Relaxed structures: Fe3Pt

The amount of Pb in Fe3Pt was varied, by putting it in place of one Pt atom in cells of 32 and 16 atoms. In each cell the atoms and the lattice relaxed.

Fe3Pt (Pm-3m), spin-polarized, relaxed in PBEsol (GPAW):
{"group": "Pm-3m", "cell": {"a": 3.688}, "sites": [["Fe", "3d", 0, 0, 0.5], ["Pt", "1b", 0.5, 0.5, 0.5]]}

Pb substituting for Pt in Fe3Pt (Pm-3m), 12.5% Pb, spin-polarized, relaxed in PBEsol (GPAW):
{"group": "Pm-3m", "cell": {"a": 7.406}, "sites": [["Fe", "12i", 0, 0.2553, 0.2553], ["Fe", "12j", 0.251, 0.251, 0.5], ["Pb", "1a", 0, 0, 0], ["Pt", "1b", 0.5, 0.5, 0.5], ["Pt", "3c", 0, 0.5, 0.5], ["Pt", "3d", 0, 0, 0.5]]}

Pb substituting for Pt in Fe3Pt (Pm-3m), 25% Pb, spin-polarized, relaxed in PBEsol (GPAW) (doubtful):
{"group": "Im-3m", "cell": {"a": 7.427}, "sites": [["Fe", "24h", 0, 0.2545, 0.2545], ["Pb", "2a", 0, 0, 0], ["Pt", "6b", 0, 0, 0.5]]}
